Relaxed structures: Rb2PdBr4

In Rb2PdBr4, every Rb atom was replaced by Na, K or Cs. Each began in the structure of Rb2PdBr4, and the atoms and the lattice relaxed within its symmetry.

Rb2PdBr4 (I4/mmm), relaxed in r2SCAN (our DFT code):
{"group": "I4/mmm", "cell": {"a": 7.615, "c": 9.117}, "sites": [["Br", "8h", 0.2285, 0.2285, 0], ["Pd", "2a", 0, 0, 0], ["Rb", "4d", 0, 0.5, 0.25]]}

Rb2PdBr4 (I4/mmm), relaxed in PBEsol (our DFT code):
{"group": "I4/mmm", "cell": {"a": 7.505, "c": 9.076}, "sites": [["Br", "8h", 0.2292, 0.2292, 0], ["Pd", "2a", 0, 0, 0], ["Rb", "4d", 0, 0.5, 0.25]]}

Rb2PdBr4 (I4/mmm), relaxed in rev-vdW-DF2 (VASP):
{"group": "I4/mmm", "cell": {"a": 7.506, "c": 9.041}, "sites": [["Br", "8h", 0.2327, 0.2327, 0], ["Pd", "2a", 0, 0, 0], ["Rb", "4d", 0, 0.5, 0.25]]}

Rb2PdBr4 (I4/mmm), relaxed in SCAN (VASP):
{"group": "I4/mmm", "cell": {"a": 7.568, "c": 9.078}, "sites": [["Br", "8h", 0.2292, 0.2292, 0], ["Pd", "2a", 0, 0, 0], ["Rb", "4d", 0, 0.5, 0.25]]}

Rb2PdBr4 (I4/mmm), relaxed in HSE06 (VASP):
{"group": "I4/mmm", "cell": {"a": 7.708, "c": 9.223}, "sites": [["Br", "8h", 0.2247, 0.2247, 0], ["Pd", "2a", 0, 0, 0], ["Rb", "4d", 0, 0.5, 0.25]]}

K2PdBr4 (I4/mmm), relaxed in r2SCAN (our DFT code):
{"group": "I4/mmm", "cell": {"a": 7.443, "c": 8.623}, "sites": [["Br", "8h", 0.2335, 0.2335, 0], ["K", "4d", 0, 0.5, 0.25], ["Pd", "2a", 0, 0, 0]]}

K2PdBr4 (I4/mmm), relaxed in PBEsol (our DFT code):
{"group": "I4/mmm", "cell": {"a": 7.348, "c": 8.612}, "sites": [["Br", "8h", 0.2339, 0.2339, 0], ["K", "4d", 0, 0.5, 0.25], ["Pd", "2a", 0, 0, 0]]}

K2PdBr4 (I4/mmm), relaxed in rev-vdW-DF2 (VASP):
{"group": "I4/mmm", "cell": {"a": 7.366, "c": 8.539}, "sites": [["Br", "8h", 0.2367, 0.2367, 0], ["K", "4d", 0, 0.5, 0.25], ["Pd", "2a", 0, 0, 0]]}

K2PdBr4 (I4/mmm), relaxed in SCAN (VASP):
{"group": "I4/mmm", "cell": {"a": 7.387, "c": 8.565}, "sites": [["Br", "8h", 0.2345, 0.2345, 0], ["K", "4d", 0, 0.5, 0.25], ["Pd", "2a", 0, 0, 0]]}

Cs2PdBr4 (I4/mmm), relaxed in r2SCAN (our DFT code):
{"group": "I4/mmm", "cell": {"a": 7.855, "c": 9.764}, "sites": [["Br", "8h", 0.2217, 0.2217, 0], ["Cs", "4d", 0, 0.5, 0.25], ["Pd", "2a", 0, 0, 0]]}

Cs2PdBr4 (I4/mmm), relaxed in PBEsol (our DFT code):
{"group": "I4/mmm", "cell": {"a": 7.717, "c": 9.64}, "sites": [["Br", "8h", 0.223, 0.223, 0], ["Cs", "4d", 0, 0.5, 0.25], ["Pd", "2a", 0, 0, 0]]}

Cs2PdBr4 (I4/mmm), relaxed in rev-vdW-DF2 (VASP):
{"group": "I4/mmm", "cell": {"a": 7.679, "c": 9.741}, "sites": [["Br", "8h", 0.2275, 0.2275, 0], ["Cs", "4d", 0, 0.5, 0.25], ["Pd", "2a", 0, 0, 0]]}

Cs2PdBr4 (I4/mmm), relaxed in SCAN (VASP):
{"group": "I4/mmm", "cell": {"a": 7.796, "c": 9.746}, "sites": [["Br", "8h", 0.2226, 0.2226, 0], ["Cs", "4d", 0, 0.5, 0.25], ["Pd", "2a", 0, 0, 0]]}

Cs2PdBr4 (I4/mmm), held on the lattice of Rb2PdBr4, relaxed in r2SCAN (our DFT code):
{"group": "I4/mmm", "cell": {"a": 7.616, "c": 9.116}, "sites": [["Br", "8h", 0.2281, 0.2281, 0], ["Cs", "4d", 0, 0.5, 0.25], ["Pd", "2a", 0, 0, 0]]}

Cs2PdBr4 (I4/mmm), held on the lattice of Rb2PdBr4, relaxed in PBEsol (our DFT code):
{"group": "I4/mmm", "cell": {"a": 7.505, "c": 9.076}, "sites": [["Br", "8h", 0.2289, 0.2289, 0], ["Cs", "4d", 0, 0.5, 0.25], ["Pd", "2a", 0, 0, 0]]}

Cs2PdBr4 (I4/mmm), held on the lattice of Rb2PdBr4, relaxed in rev-vdW-DF2 (VASP):
{"group": "I4/mmm", "cell": {"a": 7.506, "c": 9.04}, "sites": [["Br", "8h", 0.2323, 0.2323, 0], ["Cs", "4d", 0, 0.5, 0.25], ["Pd", "2a", 0, 0, 0]]}

Cs2PdBr4 (I4/mmm), held on the lattice of Rb2PdBr4, relaxed in SCAN (VASP):
{"group": "I4/mmm", "cell": {"a": 7.568, "c": 9.078}, "sites": [["Br", "8h", 0.2288, 0.2288, 0], ["Cs", "4d", 0, 0.5, 0.25], ["Pd", "2a", 0, 0, 0]]}

Cs2PdBr4 (I4/mmm), held on the lattice of Rb2PdBr4, relaxed in HSE06 (VASP):
{"group": "I4/mmm", "cell": {"a": 7.709, "c": 9.22}, "sites": [["Br", "8h", 0.2243, 0.2243, 0], ["Cs", "4d", 0, 0.5, 0.25], ["Pd", "2a", 0, 0, 0]]}
